Relaxed structures: CoPd2Au2Cu

Biaxial strain was applied to CoPd2Au2Cu in the (001) plane. Positive strain is tensile. Indices refer to the conventional cell of the ordered crystal (Pm). On the hexagonal axes of the simpler crystal in which Co and Cu aren't told apart, (001) is of the type {0001}. The atoms and the rest of the lattice relaxed, so that the only stress is the imposed one.

CoPd2Au2Cu (Pm), -2% biaxial strain in the (001) plane, spin-polarized, relaxed in PBE (VASP):
{"group": "Pm", "cell": {"a": 4.819, "b": 2.739, "c": 6.745, "beta": 90.55}, "sites": [["Au", "1a", 0.8329, 0, 0.0121], ["Au", "1b", 0.3339, 0.5, 0.0101], ["Co", "1b", 0.6691, 0.5, 0.3442], ["Cu", "1a", 0.167, 0, 0.3377], ["Pd", "1a", 0.4998, 0, 0.6471], ["Pd", "1b", 0.9974, 0.5, 0.6486]]}

CoPd2Au2Cu (Pm), -1% biaxial strain in the (001) plane, spin-polarized, relaxed in PBE (VASP):
{"group": "Pm", "cell": {"a": 4.868, "b": 2.767, "c": 6.684, "beta": 90.53}, "sites": [["Au", "1a", 0.8327, 0, 0.012], ["Au", "1b", 0.3339, 0.5, 0.0104], ["Co", "1b", 0.6694, 0.5, 0.344], ["Cu", "1a", 0.1668, 0, 0.3376], ["Pd", "1a", 0.5, 0, 0.6473], ["Pd", "1b", 0.9972, 0.5, 0.6486]]}

CoPd2Au2Cu (Pm), +1% biaxial strain in the (001) plane, spin-polarized, relaxed in PBE (VASP):
{"group": "Pm", "cell": {"a": 4.967, "b": 2.823, "c": 6.567, "beta": 90.47}, "sites": [["Au", "1a", 0.8325, 0, 0.012], ["Au", "1b", 0.334, 0.5, 0.0111], ["Co", "1b", 0.6701, 0.5, 0.3435], ["Cu", "1a", 0.1665, 0, 0.3373], ["Pd", "1a", 0.5003, 0, 0.6476], ["Pd", "1b", 0.9965, 0.5, 0.6486]]}

CoPd2Au2Cu (Pm), +2% biaxial strain in the (001) plane, spin-polarized, relaxed in PBE (VASP):
{"group": "Pm", "cell": {"a": 5.016, "b": 2.851, "c": 6.509, "beta": 90.46}, "sites": [["Au", "1a", 0.8324, 0, 0.0121], ["Au", "1b", 0.3341, 0.5, 0.0114], ["Co", "1b", 0.6704, 0.5, 0.3431], ["Cu", "1a", 0.1662, 0, 0.3372], ["Pd", "1a", 0.5006, 0, 0.6476], ["Pd", "1b", 0.9962, 0.5, 0.6486]]}

CoPd2Au2Cu (Pm), +2% biaxial strain in the (001) plane, other dimensions held, spin-polarized, relaxed in PBE (VASP):
{"group": "Pm", "cell": {"a": 5.016, "b": 2.851, "c": 6.625, "beta": 90.51}, "sites": [["Au", "1a", 0.8322, 0, 0.0122], ["Au", "1b", 0.334, 0.5, 0.0113], ["Co", "1b", 0.6706, 0.5, 0.3441], ["Cu", "1a", 0.1662, 0, 0.3374], ["Pd", "1a", 0.5006, 0, 0.647], ["Pd", "1b", 0.9963, 0.5, 0.6481]]}
